Relaxed structures: Ag3Cl2Br

In Ag3Cl2Br, one Ag atom in 15 (site 1 of 2) was replaced by Mg, Cu or Au. All runs used one cell of 30 atoms, in which the atoms and the lattice relaxed.

Mg substituting for Ag (site 1 of 2) in Ag3Cl2Br (Immm), 1 in 15, relaxed in PBE (VASP):
30
Lattice="6.0858 2.8821 -6.0311 6.0858 2.8821 6.0311 8.0816 -5.6951 0" pbc="T T T"
Cl 10.127 0.035 -3.967
Ag 6.086 2.882 -3.886
Ag 12.209 -0.122 -2.115
Ag 4.047 -0.039 -2.1
Ag 16.206 0.108 -2.1
Ag 8.044 0.191 -2.115
Cl 7.985 -3.191 -2.004
Cl 12.085 -2.916 -2.024
Cl 8.169 2.985 -2.024
Cl 12.268 3.26 -2.004
Ag 10.026 -2.792 -0.051
Br 10.127 0.035 -0.097
Ag 6.086 2.882 -0.073
Ag 10.227 2.861 -0.051
Ag 6.017 -2.859 0.033
Br 6.083 0.002 0.009
Br 18.313 0.007 -0.044
Br 1.941 0.062 -0.044
Br 14.17 0.067 0.009
Ag 14.237 2.928 0.033
Cl 8.093 -2.802 2.032
Ag 8.14 0.014 2.044
Ag 12.113 0.055 2.044
Cl 12.16 2.871 2.032
Ag 4.107 -0.04 2.12
Ag 16.146 0.109 2.12
Cl 12.333 -2.874 2.174
Cl 7.92 2.943 2.174
Mg 6.086 2.882 3.891
Cl 10.127 0.035 3.983

Cu substituting for Ag (site 1 of 2) in Ag3Cl2Br (Immm), 1 in 15, relaxed in PBE (VASP):
30
Lattice="6.0852 2.7887 -6.1252 6.0852 2.7887 6.1252 8.1677 -5.692 0" pbc="T T T"
Cl 10.169 -0.057 -4.02
Ag 6.085 2.789 -4.02
Cl 8.114 -2.749 -2.087
Ag 12.136 -0.093 -2.094
Ag 8.202 -0.021 -2.094
Cl 12.224 2.635 -2.087
Cl 12.109 -2.855 -1.918
Ag 16.229 -0.087 -1.918
Ag 4.109 -0.027 -1.918
Cl 8.229 2.741 -1.918
Ag 6.085 2.789 -0.361
Ag 9.989 -2.922 -0.067
Ag 10.349 2.807 -0.067
Ag 6.159 -2.902 0.019
Ag 14.179 2.788 0.019
Br 6.214 -0.091 0.051
Br 14.124 -0.023 0.051
Br 10.169 -0.057 0.174
Br 18.169 -0.086 0.177
Br 2.169 -0.029 0.177
Cl 8.27 -3.004 2.146
Ag 16.175 -0.077 2.144
Ag 4.163 -0.037 2.144
Cl 12.068 2.89 2.146
Cl 12.121 -2.869 2.212
Ag 8.18 -0.138 2.205
Ag 12.158 0.023 2.205
Cl 8.217 2.755 2.212
Cu 6.085 2.789 2.335
Cl 10.169 -0.057 4.15
